Relaxed structures: ScTaN2

One point defect at a time was put into ScTaN2: N vacancy; Sc vacancy. The perfect cell has 32 atoms. Its lattice was held, and the atoms relaxed.

ScTaN2 (P63/mmc), relaxed in PBE (VASP):
{"group": "P6_3/mmc", "cell": {"a": 3.076, "c": 10.631}, "sites": [["N", "4f", "1/3", "2/3", 0.1247], ["Sc", "2a", 0, 0, 0], ["Ta", "2d", "1/3", "2/3", 0.75]]}

A neutral N vacancy in ScTaN2 (P63/mmc), 32-atom cell, relaxed in PBE (VASP):
{"group": "P3m1", "cell": {"a": 6.151, "c": 10.631}, "sites": [["N", "1a", 0, 0, 0.3725], ["N", "1b", "1/3", "2/3", 0.625], ["N", "1b", "1/3", "2/3", 0.8759], ["N", "3d", 0.3328, 0.1664, 0.6254], ["N", "3d", 0.3336, 0.1668, 0.8758], ["N", "3d", 0.5001, 0.0002, 0.3755], ["N", "3d", 0.5007, 0.0014, 0.1248], ["Sc", "1c", "2/3", "1/3", 0.0012], ["Sc", "1c", "2/3", "1/3", 0.5006], ["Sc", "3d", 0.1664, 0.3327, 0.4991], ["Sc", "3d", 0.1697, 0.3395, 0.9983], ["Ta", "1a", 0, 0, 0.7507], ["Ta", "1b", "1/3", "2/3", 0.2484], ["Ta", "3d", 0.3364, 0.1682, 0.2507], ["Ta", "3d", 0.5002, 0.0003, 0.7507]]}

A neutral Sc vacancy in ScTaN2 (P63/mmc), 32-atom cell, relaxed in PBE (VASP):
{"group": "P-3m1", "cell": {"a": 6.151, "c": 10.631}, "sites": [["N", "2d", "1/3", "2/3", 0.1269], ["N", "2d", "1/3", "2/3", 0.3752], ["N", "6i", 0.1662, 0.3325, 0.8758], ["N", "6i", 0.1711, 0.3423, 0.6313], ["Sc", "1a", 0, 0, 0], ["Sc", "3e", 0, 0.5, 0], ["Sc", "3f", 0, 0.5, 0.5], ["Ta", "2d", "1/3", "2/3", 0.7528], ["Ta", "6i", 0.1641, 0.3282, 0.2523]]}
